Trigonal Pd3Pt2Fe3 from first principles

This crystal was built from Co3Pt2Ni3 (R-3m; itself made from Ni3Fe by substitution) by replacing Ni by Fe, then replacing Co by Pd.

How was it computed?
r2SCAN: meta-GGA DFT (our DFT code), gave the structure
HSE06: hybrid DFT (our DFT code), relaxed for itself
PBEsol: plane-wave DFT (our DFT code), relaxed for itself

Computing times, on virtual CPUs of a shared AMD EPYC server
Method | k-points | One run
r2SCAN (our DFT code) | 10×10×10 | 1.9 min on 2 CPUs
r2SCAN (VASP) | 10×10×10 | not given
PBEsol (our DFT code) | 10×10×10 | 1.9 min on 1 CPU
v2-sregTM (VASP) | 10×10×10 | not given
r2SCAN (our DFT code, second run) | 10×10×10 | 79 s on 2 CPUs
HSE06 (our DFT code) | 8×8×8 | 56 s on 16 CPUs
PBEsol+DMFT (w2dynamics) | 10×10×10 | not given
One run is the wall time to compute the 8-atom cell from scratch, at fixed geometry with those k-points, plus any analysis of its bands, orbitals and charges, which differs between methods. DMFT's k-points and times are for primitive cells, which can have fewer atoms, and one run covers its bands and all the iterations of its loop.

A machine-learned potential finds that this structure, once disturbed, distorts and gains at least 34 meV per atom. HSE06 tends to make a metal's bands too wide and its moments too large, so a GGA is often nearer to measurement. The density of states is a broadened average over interpolated bands, and can be 20% or more from the value at the Fermi level itself. Bulk Pd3Pt2Fe3 was computed with parallel spins. At its relaxed geometry under PBEsol, the lower of two antiparallel starts ends about 15 meV per magnetic atom lower, so the moment, gap and stability given are not the ground state's.

Where are the atoms?
The crystal is trigonal (R-3m). Its primitive cell in extended XYZ format, in Å:
8
Lattice="-4.3295 0 0 2.1648 -3.7495 0 2.1648 1.2498 7.0598" pbc="T T T"
Pd 0 -2.5 4.428
Pd 0 0 2.632
Pd 2.165 -1.25 3.53
Fe -2.165 -1.25 0.976
Fe 2.165 -1.25 6.084
Fe 0 0 0
Pt 0 0 5.557
Pt 0 -2.5 1.503

What is known of its stability?
At 0 K, PBEsol finds no imaginary vibration at the zone centre, though the machine-learned potential MACE-MPA-0 finds it unstable against strain.

What does the calculation predict?
Property | Method and value
Formation energy (eV/atom) | r2SCAN gives −0.154, HSE06 gives −0.327, PBEsol gives −0.020
Spin moment per atom (μB) | r2SCAN gives 1.40, HSE06 gives 1.45, PBEsol gives 1.34
Volume per atom (Å³) | r2SCAN gives 14.33, HSE06 gives 14.47, PBEsol gives 13.91
Density of states at E_F (states/eV per atom) | r2SCAN gives 0.61, HSE06 gives 0.39, PBEsol gives 0.81

It has no band gap in r2SCAN, and the states at the Fermi level are mainly Fe d and Pd d. It has none in HSE06 either. Dynamical mean-field theory (PBEsol+DMFT in w2dynamics; U = 6.6 eV and J = 0.82 eV on Fe d; U = 5.1 eV and J = 0.7 eV on Pd d) describes the paramagnet at 600 K. Such results depend on U and J. The paramagnet is a bad metal, in which d electrons of Fe scatter too strongly to form quasiparticles, so it has no mass enhancement. It has unscreened d moments of up to 2.9 μB.